Tetragonal RbWFeAs2 from first principles

RbWFeAs2 was modelled from RbMoFeAs2 (I-4m2; itself made from RbFe2As2 by substitution) by replacing Mo by W.

Structure relaxed by PBEsol in the program VASP. Also run on that structure: r2SCAN (VASP). Relaxed separately: the machine-learned potential SevenNet-l3i5.

Computing times, on virtual CPUs of a shared server
Method | k-points | One run
PBEsol (VASP) | 11×11×11 | 2.2 min on 4 CPUs
r2SCAN (VASP) | 11×11×11 | 5.9 min on 4 CPUs
SevenNet-l3i5 | n/a | under 1 s on 1 CPU
One run is the wall time to compute the 5-atom cell from scratch, at fixed geometry with those k-points, plus any analysis of its bands, orbitals and charges, which differs between methods.

The density of states is a broadened average over interpolated bands, and can be 20% or more from the value at the Fermi level itself. Bulk RbWFeAs2 (RbWFeAs2) was computed with parallel spins. At its relaxed geometry under PBEsol, one antiparallel start ends about 50 meV per magnetic atom higher, and no other order was tried.

The crystal is tetragonal (I-4m2). Its primitive cell in POSCAR format:
RbWFeAs2
1.0
0 -3.7229 0
-3.7229 0 0
1.8614 -1.8614 -7.7707
Fe As Rb W
1 2 1 1
Direct
0.25 0.25 0.5
0.3564 0.6436 0.2873
0.6436 0.3564 0.7127
0 0 0
0.75 0.75 0.5

At 0 K, SevenNet-l3i5 finds a vibration that is very soft or unstable.

Formation energy (eV/atom): PBEsol gives −0.174, SevenNet-l3i5 gives −0.204
Spin moment per atom (μB): PBEsol gives 0.31, r2SCAN gives 0.34
Volume per atom (Å³): PBEsol gives 21.54, SevenNet-l3i5 gives 22.99
Bulk modulus (GPa): SevenNet-l3i5 gives 48
Density of states within 0.4 eV of E_F (states/eV per atom): PBEsol gives 0.52, r2SCAN gives 0.39

It has no band gap in PBEsol, and the states at the Fermi level are mainly Fe d and W d.